Relaxed structures from a DFT study of Br on S's site in WS2 (P63/mmc)

They can include metastable forms and reference structures, such as a clean host or a free molecule. Learned potentials proposed many of the starting structures, and made any amorphous part.

A periodic cell (BrS35W18, net moment 1 μB), relaxed in DD-RSH-CAM:
54
Lattice="9.5115 0 0 4.7557 8.2372 0 0 0 12.4942" pbc="T T T"
S 1.589 0.912 1.565
S 4.76 0.911 1.566
S 7.931 0.912 1.565
S 3.176 3.659 1.566
S 6.345 3.659 1.566
S 9.516 3.658 1.566
S 4.76 6.401 1.567
S 7.931 6.403 1.566
S 11.1 6.404 1.564
W 3.171 1.824 3.115
W 6.339 1.823 3.115
W 9.51 1.823 3.115
W 4.756 4.568 3.118
W 7.924 4.57 3.116
W 11.099 4.57 3.114
W 6.34 7.312 3.115
W 9.511 7.314 3.117
W 12.681 7.312 3.114
S 1.593 0.909 4.661
S 4.759 0.912 4.667
S 7.925 0.908 4.658
S 3.175 3.657 4.668
S 6.346 3.657 4.668
S 9.517 3.664 4.659
S 4.76 6.403 4.668
S 7.93 6.404 4.667
S 11.101 6.403 4.667
Br 9.423 1.889 7.51
S 6.321 1.816 7.846
S 7.92 4.592 7.836
S 11.135 4.581 7.842
S 12.693 7.291 7.844
S 3.173 1.804 7.878
S 4.774 4.561 7.857
S 6.366 7.314 7.868
S 9.517 7.311 7.861
W 4.777 0.908 9.414
W 7.921 0.902 9.372
W 6.371 3.645 9.398
W 3.191 3.653 9.405
W 9.527 3.687 9.369
W 4.779 6.4 9.402
W 7.946 6.388 9.417
W 11.118 6.399 9.395
W 1.67 0.858 9.488
S 9.529 1.821 10.886
S 11.104 4.562 10.943
S 12.697 7.322 10.94
S 3.216 1.83 10.989
S 6.378 1.808 10.953
S 7.961 4.548 10.952
S 4.78 4.561 10.951
S 6.368 7.268 10.99
S 9.535 7.301 10.96

A periodic cell (BrS35W18, charge -1, net moment 2 μB), relaxed in DD-RSH-CAM:
54
Lattice="9.5115 0 0 4.7557 8.2372 0 0 0 12.4942" pbc="T T T"
S 4.758 0.913 1.549
S 7.93 0.916 1.545
S 1.59 0.915 1.55
S 3.177 3.664 1.553
S 6.344 3.663 1.553
S 9.515 3.661 1.551
S 4.758 6.404 1.554
S 7.931 6.407 1.554
S 11.099 6.406 1.552
W 3.171 1.829 3.099
W 6.34 1.826 3.097
W 9.509 1.825 3.1
W 4.756 4.57 3.107
W 7.926 4.573 3.103
W 11.098 4.572 3.101
W 6.341 7.315 3.102
W 9.511 7.317 3.104
W 12.679 7.32 3.098
S 1.596 0.912 4.643
S 7.922 0.913 4.642
S 9.515 3.664 4.649
S 4.759 0.916 4.654
S 3.173 3.66 4.657
S 6.348 3.657 4.657
S 4.757 6.408 4.655
S 7.931 6.406 4.655
S 11.102 6.406 4.655
Br 9.441 1.722 7.391
S 6.311 1.826 7.831
S 4.757 4.574 7.847
S 12.66 7.291 7.841
S 3.168 1.82 7.852
S 7.938 4.576 7.87
S 11.086 4.567 7.871
S 6.362 7.308 7.858
S 9.495 7.302 7.868
W 1.645 0.886 9.441
W 4.759 0.915 9.395
W 7.905 0.913 9.355
W 3.186 3.662 9.394
W 6.343 3.656 9.391
W 4.762 6.412 9.391
W 7.916 6.397 9.433
W 11.106 6.408 9.408
W 9.514 3.756 9.49
S 6.354 1.818 10.934
S 9.513 1.832 10.887
S 4.76 4.575 10.94
S 12.69 7.342 10.935
S 3.194 1.833 10.962
S 7.88 4.586 10.994
S 11.147 4.6 10.983
S 6.335 7.305 10.971
S 9.511 7.323 10.959

A periodic cell (BrS35W18, net moment 1 μB), relaxed in DD-RSH-CAM:
54
Lattice="9.5115 0 0 4.7557 8.2372 0 0 0 12.4942" pbc="T T T"
S 1.588 0.913 1.561
S 4.758 0.911 1.563
S 7.929 0.913 1.561
S 3.174 3.659 1.562
S 6.342 3.659 1.562
S 9.514 3.659 1.562
S 4.757 6.403 1.562
S 7.929 6.405 1.562
S 11.098 6.404 1.563
W 3.169 1.825 3.112
W 6.338 1.824 3.112
W 9.509 1.823 3.111
W 4.753 4.569 3.115
W 7.922 4.57 3.111
W 11.096 4.57 3.113
W 6.339 7.313 3.111
W 9.509 7.314 3.115
W 12.679 7.314 3.112
S 1.592 0.909 4.656
S 4.758 0.913 4.665
S 7.926 0.91 4.657
S 3.173 3.658 4.665
S 6.344 3.658 4.664
S 9.513 3.663 4.657
S 4.758 6.404 4.665
S 7.927 6.403 4.664
S 11.1 6.404 4.665
Br 9.582 1.872 7.513
S 3.196 1.828 7.833
S 6.339 1.808 7.843
S 7.907 4.594 7.825
S 11.113 4.594 7.831
S 6.351 7.295 7.826
S 9.512 7.318 7.843
S 12.664 7.324 7.842
S 4.758 4.573 7.852
W 1.622 0.9 9.364
W 4.756 0.917 9.394
W 7.862 0.876 9.446
W 6.359 3.645 9.391
W 3.166 3.655 9.389
W 9.517 3.699 9.361
W 4.753 6.427 9.39
W 7.93 6.407 9.388
W 11.101 6.401 9.394
S 3.152 1.817 10.942
S 9.506 1.825 10.87
S 4.759 4.574 10.929
S 7.934 4.574 10.934
S 11.08 4.559 10.941
S 6.346 7.325 10.935
S 9.505 7.313 10.945
S 6.315 1.826 10.972
S 12.668 7.293 10.971

A periodic cell (BrS35W18, charge -1), relaxed in DD-RSH-CAM:
54
Lattice="9.5115 0 0 4.7557 8.2372 0 0 0 12.4942" pbc="T T T"
S 1.591 0.91 1.556
S 4.761 0.909 1.557
S 7.933 0.911 1.552
S 3.182 3.659 1.555
S 6.35 3.657 1.557
S 9.519 3.657 1.555
S 4.762 6.397 1.558
S 7.933 6.401 1.558
S 11.103 6.402 1.552
W 3.172 1.825 3.107
W 6.342 1.821 3.105
W 9.511 1.822 3.106
W 4.761 4.564 3.111
W 7.929 4.569 3.108
W 11.104 4.57 3.102
W 6.342 7.31 3.107
W 9.514 7.311 3.109
W 12.684 7.312 3.101
S 7.924 0.903 4.647
S 9.523 3.668 4.648
S 1.595 0.908 4.654
S 4.76 0.91 4.66
S 3.177 3.656 4.663
S 6.352 3.652 4.664
S 4.76 6.402 4.662
S 7.932 6.403 4.66
S 11.106 6.402 4.659
Br 9.272 1.97 7.347
S 7.914 4.606 7.849
S 11.147 4.564 7.846
S 12.714 7.288 7.849
S 3.128 1.789 7.91
S 6.294 1.818 7.854
S 4.766 4.564 7.875
S 9.513 7.311 7.873
S 6.367 7.37 7.921
W 7.95 0.93 9.345
W 9.528 3.635 9.346
W 4.769 0.903 9.432
W 3.202 3.632 9.427
W 6.365 3.646 9.403
W 4.801 6.399 9.427
W 7.95 6.389 9.441
W 11.124 6.399 9.393
W 1.668 0.87 9.587
S 6.396 1.805 10.947
S 9.509 1.824 10.923
S 7.98 4.528 10.944
S 11.095 4.554 10.934
S 12.703 7.335 10.932
S 3.245 1.837 11.036
S 4.784 4.558 10.967
S 6.378 7.245 11.029
S 9.554 7.292 10.969

A periodic cell (BrS35W18, atomic moments summing to 0.9 μB), relaxed in r2SCAN+rVV10:
54
Lattice="9.5115 0 0 4.7557 8.2372 0 0 0 12.4942" pbc="T T T"
S 1.585 0.922 1.557
S 4.755 0.921 1.555
S 7.926 0.922 1.556
S 3.171 3.669 1.557
S 6.338 3.669 1.557
S 9.51 3.667 1.556
S 4.755 6.413 1.557
S 7.926 6.414 1.558
S 11.095 6.414 1.557
W 3.169 1.835 3.114
W 6.334 1.834 3.113
W 9.507 1.831 3.115
W 4.751 4.579 3.119
W 7.92 4.579 3.115
W 11.093 4.578 3.115
W 6.336 7.321 3.116
W 9.506 7.324 3.118
W 12.677 7.321 3.115
S 1.592 0.919 4.667
S 4.755 0.923 4.676
S 7.918 0.918 4.667
S 3.169 3.668 4.678
S 6.34 3.667 4.678
S 9.51 3.671 4.67
S 4.755 6.414 4.678
S 7.926 6.412 4.677
S 11.095 6.412 4.677
Br 9.515 1.729 7.497
S 3.19 1.86 7.835
S 6.322 1.854 7.837
S 4.752 4.598 7.848
S 6.351 7.309 7.825
S 12.659 7.31 7.834
S 7.935 4.601 7.857
S 11.076 4.592 7.865
S 9.505 7.333 7.851
W 1.61 0.916 9.372
W 4.758 0.94 9.394
W 7.911 0.914 9.376
W 3.169 3.688 9.405
W 6.35 3.69 9.403
W 4.755 6.443 9.398
W 7.918 6.435 9.417
W 11.099 6.431 9.414
W 9.505 3.759 9.484
S 6.349 1.844 10.949
S 9.511 1.849 10.896
S 3.161 1.845 10.952
S 4.755 4.602 10.959
S 7.899 4.624 10.997
S 11.114 4.614 10.997
S 6.334 7.363 10.963
S 9.506 7.352 10.969
S 12.68 7.361 10.964
